Relaxed structures: Fe6GaSn

In Fe6GaSn, the spins of the Fe atoms were started parallel, alternating in sign from one plane of Fe to the next, or absent. The atoms, the lattice and the sizes of the moments relaxed in each state.

Fe6GaSn (P-6m2), spins ferromagnetic, relaxed in PBE (VASP):
{"group": "P-6m2", "cell": {"a": 5.308, "c": 4.256}, "sites": [["Fe", "3j", 0.514, 0.028, 0], ["Fe", "3k", 0.3496, 0.1748, 0.5], ["Ga", "1a", 0, 0, 0], ["Sn", "1d", "1/3", "2/3", 0.5]]}

Fe6GaSn (P-6m2), spins alternating (0001) planes, relaxed in PBE (VASP):
{"group": "P-6m2", "cell": {"a": 5.213, "c": 4.357}, "sites": [["Fe", "3j", 0.5118, 0.0236, 0], ["Fe", "3k", 0.3414, 0.1707, 0.5], ["Ga", "1a", 0, 0, 0], ["Sn", "1d", "1/3", "2/3", 0.5]]}

Fe6GaSn (P-6m2), no spin, relaxed in PBE (VASP):
{"group": "P-6m2", "cell": {"a": 5.22, "c": 4.095}, "sites": [["Fe", "3j", 0.5156, 0.0312, 0], ["Fe", "3k", 0.3294, 0.1647, 0.5], ["Ga", "1a", 0, 0, 0], ["Sn", "1d", "1/3", "2/3", 0.5]]}
